Relaxed structures: WCrAl10

In WCrAl10, one Al atom in 30 (site 2 of 5) was replaced by Zn, Ga or Ge. All runs used one cell of 36 atoms, in which the atoms and the lattice relaxed.

Zn substituting for Al (site 2 of 5) in WCrAl10 (P312), 1 in 30, relaxed in PBE:
{"group": "R32", "cell": {"a": 8.447, "c": 26.424}, "sites": [["Al", "3a", 0, 0, 0], ["Al", "6c", 0, 0, 0.1668], ["Al", "6c", 0, 0, 0.334], ["Al", "9d", 0, 0.6672, 0], ["Al", "9e", 0, 0.3302, 0.5], ["Al", "18f", 0.1072, 0.5505, 0.5845], ["Al", "18f", 0.1073, 0.5526, 0.9179], ["Al", "18f", 0.1086, 0.5538, 0.2505], ["Cr", "9d", 0, 0.3332, 0], ["W", "9e", 0, 0.6613, 0.5], ["Zn", "3b", 0, 0, 0.5]]}

Ga substituting for Al (site 2 of 5) in WCrAl10 (P312), 1 in 30, relaxed in PBE:
{"group": "R32", "cell": {"a": 8.448, "c": 26.453}, "sites": [["Al", "3a", 0, 0, 0], ["Al", "6c", 0, 0, 0.1668], ["Al", "6c", 0, 0, 0.3336], ["Al", "9d", 0, 0.6668, 0], ["Al", "9e", 0, 0.3343, 0.5], ["Al", "18f", 0.1063, 0.5515, 0.2513], ["Al", "18f", 0.1064, 0.5519, 0.918], ["Al", "18f", 0.1065, 0.5518, 0.5845], ["Cr", "9d", 0, 0.333, 0], ["Ga", "3b", 0, 0, 0.5], ["W", "9e", 0, 0.6665, 0.5]]}

Ge substituting for Al (site 2 of 5) in WCrAl10 (P312), 1 in 30, relaxed in PBE:
{"group": "R32", "cell": {"a": 8.452, "c": 26.457}, "sites": [["Al", "3b", 0, 0, 0.5], ["Al", "6c", 0, 0, 0.1667], ["Al", "6c", 0, 0, 0.3331], ["Al", "9d", 0, 0.3379, 0], ["Al", "9e", 0, 0.6663, 0.5], ["Al", "18f", 0.1045, 0.5496, 0.7517], ["Al", "18f", 0.1056, 0.5512, 0.418], ["Al", "18f", 0.1058, 0.5528, 0.0846], ["Cr", "9e", 0, 0.3331, 0.5], ["Ge", "3a", 0, 0, 0], ["W", "9d", 0, 0.6702, 0]]}
